Relaxed structures: Ir2PtPdSi4

Biaxial strain was applied to Ir2PtPdSi4 in the (001) plane. Positive strain is tensile. Indices refer to the conventional cell of the ordered crystal (Pm). The atoms and the rest of the lattice relaxed, so that the only stress is the imposed one.

Ir2PtPdSi4 (Pm), -1.2% biaxial strain in the (001) plane, relaxed in PBEsol (VASP):
{"group": "Pm", "cell": {"a": 5.357, "b": 3.482, "c": 6.093, "beta": 90.09}, "sites": [["Ir", "1a", 0.0028, 0, 0.8018], ["Ir", "1b", 0.4983, 0.5, 0.2994], ["Pd", "1a", 0.5044, 0, 0.6952], ["Pt", "1b", 0.997, 0.5, 0.1993], ["Si", "1a", 0.1831, 0, 0.4254], ["Si", "1a", 0.6759, 0, 0.0773], ["Si", "1b", 0.3139, 0.5, 0.9224], ["Si", "1b", 0.8247, 0.5, 0.5792]]}

Ir2PtPdSi4 (Pm), -2.4% biaxial strain in the (001) plane, relaxed in PBEsol (VASP):
{"group": "Pm", "cell": {"a": 5.292, "b": 3.439, "c": 6.161, "beta": 90.07}, "sites": [["Ir", "1a", 0.0032, 0, 0.8011], ["Ir", "1b", 0.4976, 0.5, 0.2999], ["Pd", "1a", 0.5047, 0, 0.6959], ["Pt", "1b", 0.9965, 0.5, 0.1993], ["Si", "1a", 0.1835, 0, 0.4271], ["Si", "1a", 0.6755, 0, 0.0751], ["Si", "1b", 0.3143, 0.5, 0.9246], ["Si", "1b", 0.8247, 0.5, 0.5769]]}

Ir2PtPdSi4 (Pm), -3.6% biaxial strain in the (001) plane, relaxed in PBEsol (VASP):
{"group": "Pm", "cell": {"a": 5.227, "b": 3.397, "c": 6.235, "beta": 90.05}, "sites": [["Ir", "1a", 0.0034, 0, 0.8005], ["Ir", "1b", 0.4973, 0.5, 0.3004], ["Pd", "1a", 0.5048, 0, 0.6965], ["Pt", "1b", 0.9962, 0.5, 0.1993], ["Si", "1a", 0.184, 0, 0.429], ["Si", "1a", 0.6752, 0, 0.0729], ["Si", "1b", 0.3147, 0.5, 0.9268], ["Si", "1b", 0.8245, 0.5, 0.5747]]}

Ir2PtPdSi4 (Pm), -3.6% biaxial strain in the (001) plane, other dimensions held, relaxed in PBEsol (VASP):
{"group": "Pm", "cell": {"a": 5.227, "b": 3.397, "c": 6.027, "beta": 90.1}, "sites": [["Ir", "1a", 0.0061, 0, 0.8037], ["Ir", "1b", 0.4946, 0.5, 0.3029], ["Pd", "1a", 0.5076, 0, 0.6936], ["Pt", "1b", 0.9936, 0.5, 0.1966], ["Si", "1a", 0.1799, 0, 0.4269], ["Si", "1a", 0.6722, 0, 0.0753], ["Si", "1b", 0.3189, 0.5, 0.9236], ["Si", "1b", 0.8273, 0.5, 0.5775]]}
